Computed properties of HfTaAl3C4 (P-6m2)

This crystal was derived from HfZrAl3C4 (P-6m2; itself made from Hf2Al3C4 by substitution) by replacing Zr by Ta.

Method
Structure relaxed by PBEsol in our DFT code. Relaxed separately: the machine-learned potential PET-OMat-S.

Computing times, on virtual CPUs of a shared Intel Xeon (Granite Rapids) server
Method | k-points | One run
PBEsol (our DFT code) | 12×12×2 | 2.5 min on 1 CPU
r2SCAN (VASP) | 12×12×2 | not given
PET-OMat-S | n/a | under 1 s on 1 CPU
One run is the wall time to compute the 18-atom cell from scratch, at fixed geometry with those k-points, plus any analysis of its bands, orbitals and charges, which differs between methods.

The density of states is a broadened average over interpolated bands, and can be 20% or more from the value at the Fermi level itself. The formation energy's elemental references include diamond-cubic C.

Structure
The crystal is hexagonal (P-6m2). Its primitive cell in POSCAR format:
HfTaAl3C4
1.0
3.292 0 0
-1.646 2.851 0
0 0 21.6769
C Al Ta Hf
8 6 2 2
Direct
0.6667 0.3333 0.3753
0.3333 0.6667 0.1258
0 0 0
0.3333 0.6667 0.8742
0 0 0.7459
0.6667 0.3333 0.6247
0 0 0.2541
0 0 0.5
0 0 0.9067
0 0 0.0933
0 0 0.5931
0 0 0.4069
0.6667 0.3333 0.5
0.3333 0.6667 0
0.3333 0.6667 0.6926
0.3333 0.6667 0.3074
0.6667 0.3333 0.8037
0.6667 0.3333 0.1963

Stability
At 0 K, PET-OMat-S finds it unstable, with imaginary vibration in a supercell of 72 atoms (down to 61i cm⁻¹).

Properties
Method | Formation energy (eV/atom) | Volume per atom (Å³) | Bulk modulus (GPa) | Density of states within 0.4 eV of E_F (states/eV per atom)
PBEsol | −0.416 | 11.30 | n/a | 0.13
PET-OMat-S | −0.426 | 11.55 | 199 | n/a

It has no band gap in PBEsol, and the states at the Fermi level are mainly Ta d, C p and Hf d.